Relaxed structures: ScCu3In2O6

Biaxial strain was applied to ScCu3In2O6 in the (001) plane. Positive strain is tensile. Indices refer to the conventional cell of the ordered crystal (C2/m). On the hexagonal axes of the simpler crystal in which Sc and In aren't told apart, (001) is of the type {0001}. The atoms and the rest of the lattice relaxed, so that the only stress is the imposed one.

ScCu3In2O6 (C2/m), -0.8% biaxial strain in the (001) plane, relaxed in PBEsol (VASP):
{"group": "C2/m", "cell": {"a": 5.639, "b": 9.769, "c": 6.063, "beta": 108.03}, "sites": [["Cu", "2a", 0, 0, 0], ["Cu", "4g", 0, 0.3375, 0], ["In", "4h", 0, "1/6", 0.5], ["O", "4i", 0.1133, 0, 0.3159], ["O", "8j", 0.1015, 0.3374, 0.3161], ["Sc", "2d", 0, 0.5, 0.5]]}

ScCu3In2O6 (C2/m), +0.8% biaxial strain in the (001) plane, relaxed in PBEsol (VASP):
{"group": "C2/m", "cell": {"a": 5.73, "b": 9.927, "c": 6.015, "beta": 108.47}, "sites": [["Cu", "2a", 0, 0, 0], ["Cu", "4g", 0, 0.3382, 0], ["In", "4h", 0, 0.1667, 0.5], ["O", "4i", 0.114, 0, 0.3188], ["O", "8j", 0.1027, 0.3373, 0.319], ["Sc", "2d", 0, 0.5, 0.5]]}

ScCu3In2O6 (C2/m), +1.6% biaxial strain in the (001) plane, relaxed in PBEsol (VASP):
{"group": "C2/m", "cell": {"a": 5.775, "b": 10.006, "c": 5.991, "beta": 108.7}, "sites": [["Cu", "2a", 0, 0, 0], ["Cu", "4g", 0, 0.3386, 0], ["In", "4h", 0, 0.1667, 0.5], ["O", "4i", 0.1144, 0, 0.3202], ["O", "8j", 0.1032, 0.3372, 0.3205], ["Sc", "2d", 0, 0.5, 0.5]]}

ScCu3In2O6 (C2/m), +1.6% biaxial strain in the (001) plane, other dimensions held, relaxed in PBEsol (VASP):
{"group": "C2/m", "cell": {"a": 5.775, "b": 10.006, "c": 6.048, "beta": 108.52}, "sites": [["Cu", "2a", 0, 0, 0], ["Cu", "4g", 0, 0.3383, 0], ["In", "4h", 0, 0.1667, 0.5], ["O", "4i", 0.1141, 0, 0.319], ["O", "8j", 0.1028, 0.3374, 0.3193], ["Sc", "2d", 0, 0.5, 0.5]]}
